Relaxed structures: Ti2CrTa3C6

One point defect at a time was put into Ti2CrTa3C6: Ta vacancy (site 1 of 2); Cr-on-Ta antisite (site 1 of 2). The perfect cell has 24 atoms. Its lattice was held, and the atoms relaxed.

Ti2CrTa3C6 (C2/m), spin-polarized, relaxed in PBEsol:
{"group": "C2/m", "cell": {"a": 15.864, "b": 3.093, "c": 5.284, "beta": 108.98}, "sites": [["C", "4i", 0.0801, 0.5, 0.4236], ["C", "4i", 0.083, 0, 0.9081], ["C", "4i", 0.2496, 0, 0.7518], ["Cr", "2c", 0, 0, 0.5], ["Ta", "2b", 0, 0.5, 0], ["Ta", "4i", 0.1648, 0, 0.3332], ["Ti", "4i", 0.1646, 0.5, 0.8305]]}

A neutral Ta vacancy (site 1 of 2) in Ti2CrTa3C6 (C2/m), 24-atom cell, spin-polarized, relaxed in PBEsol:
23
Lattice="-1.7305 -3.0933 4.9925 1.7304 -3.093 -4.9923 7.9319 1.5467 0.0191" pbc="T T T"
C 8.174 -1.545 -4.509
Ta 3.782 -3.068 -3.308
Cr 8.605 -1.547 -2.455
C 7.414 -3.077 -2.105
C 4.351 -3.129 -1.233
Ti 2.889 -4.638 -0.855
Ti 2.989 -1.54 -0.832
C 1.444 -3.09 -0.471
Ta 7.887 -3.057 -0.004
Ta 7.899 -0.037 0.013
C 6.49 -1.546 0.551
Ti 5.002 -3.102 0.832
Ti 4.999 0.016 0.84
C 3.516 -4.642 1.199
C 3.565 -1.543 1.239
Ta 2.13 -3.116 1.702
C 0.547 -4.623 2.118
C 0.539 -1.572 2.109
Cr -0.701 -3.129 2.537
C 5.7 -3.1 2.889
Ta 4.169 -1.531 3.336
C 2.636 -3.055 3.761
C -0.267 -3.099 4.533

A neutral Cr-on-Ta antisite (site 1 of 2) in Ti2CrTa3C6 (C2/m), 24-atom cell, spin-polarized, relaxed in PBEsol:
24
Lattice="-1.7305 -3.0933 4.9925 1.7304 -3.093 -4.9923 7.9319 1.5467 0.0191" pbc="T T T"
C 8.187 -1.546 -4.519
C 5.282 -1.548 -3.708
Ta 3.769 -3.086 -3.32
C 2.261 -1.539 -2.874
Cr 8.774 -1.545 -2.502
C 7.358 -3.052 -2.094
C 7.36 -0.04 -2.091
Cr 5.775 -1.55 -1.681
C 4.409 -3.072 -1.232
C 4.413 -0.022 -1.233
Ti 2.942 -4.637 -0.818
Ti 2.941 -1.548 -0.827
C 1.475 -3.095 -0.462
Ta 7.907 -3.069 -0.013
Ta 7.913 -0.024 -0.006
C 6.449 -1.546 0.442
Ti 5.025 -3.095 0.865
Ti 5.027 0.004 0.868
C 3.554 -1.545 1.25
Ta 2.064 -3.102 1.685
C 0.533 -1.554 2.122
Cr -0.77 -3.097 2.537
Ta 4.179 -1.544 3.34
C -0.253 -3.091 4.535
